Orthorhombic BaSrMg2Ag2 from first principles

BaSrMg2Ag2 was built from BaMgAg (I4/mmm) by replacing 50% of the Ba by Sr in an ordered pattern, then rearranging the Sr and Ba atoms into a pattern of space group Cmmm.

How was it computed?
We optimised the atoms and lattice with plane-wave r2SCAN in VASP, keeping the symmetry. For comparison we relaxed it with PBEsol (VASP) and the machine-learned potential PET-MAD-S 1.6.

Computing times, on virtual CPUs of a shared Intel Xeon server
Method | k-points | One run
r2SCAN (VASP) | 5×5×5 | 4.2 min on 6 CPUs
PBEsol (VASP) | 5×5×5 | 2.2 min on 4 CPUs
MVS (VASP) | 5×5×5 | 7.5 min on 2 CPUs
PET-MAD-S 1.6 | n/a | under 1 s on 1 CPU
One run is the wall time to compute the 12-atom cell from scratch, at fixed geometry with those k-points, plus any analysis of its bands, orbitals and charges, which differs between methods.

The density of states is a broadened average over interpolated bands, and can be 20% or more from the value at the Fermi level itself.

Where are the atoms?
The crystal is orthorhombic, Cmmm (No. 65), with a = 6.593 Å, b = 16.447 Å, c = 6.651 Å. Its sites are Mg 8o (0.252, 0, 0.243); Ag 4i (0, 0.1064, 0), 4j (0, 0.4001, 1/2); Sr 4i (0, 0.3311, 0); Ba 4j (0, 0.1719, 1/2).

What is known of its stability?
At 0 K, PET-MAD-S 1.6 finds no imaginary vibration in a supercell of 48 atoms.

What does the calculation predict?
Method | Formation energy (eV/atom) | Volume per atom (Å³) | Bulk modulus (GPa) | Density of states within 0.4 eV of E_F (states/eV per atom)
r2SCAN | −0.194 | 30.05 | n/a | 0.66
PBEsol | −0.200 | 28.82 | n/a | 0.69
PET-MAD-S 1.6 | −0.217 | 29.74 | 30 | n/a

It has no band gap in r2SCAN.